Relaxed structures: ScInN2

In ScInN2, every In atom was replaced by Al, Ga or Y. Each began in the structure of ScInN2, and the atoms and the lattice relaxed within its symmetry.

ScYN2 (P3m1), relaxed in PBE (VASP):
{"group": "P3m1", "cell": {"a": 3.867, "c": 4.82}, "sites": [["N", "1a", 0, 0, 0.4086], ["N", "1b", "1/3", "2/3", 0.9377], ["Sc", "1a", 0, 0, 0.9631], ["Y", "1b", "1/3", "2/3", 0.4506]]}

ScGaN2 (P3m1), held on the lattice of ScInN2, relaxed in PBE (VASP):
{"group": "P3m1", "cell": {"a": 3.565, "c": 5.558}, "sites": [["Ga", "1b", "1/3", "2/3", 0.5067], ["N", "1a", 0, 0, 0.3912], ["N", "1b", "1/3", "2/3", 0.8737], ["Sc", "1a", 0, 0, 0.9884]]}
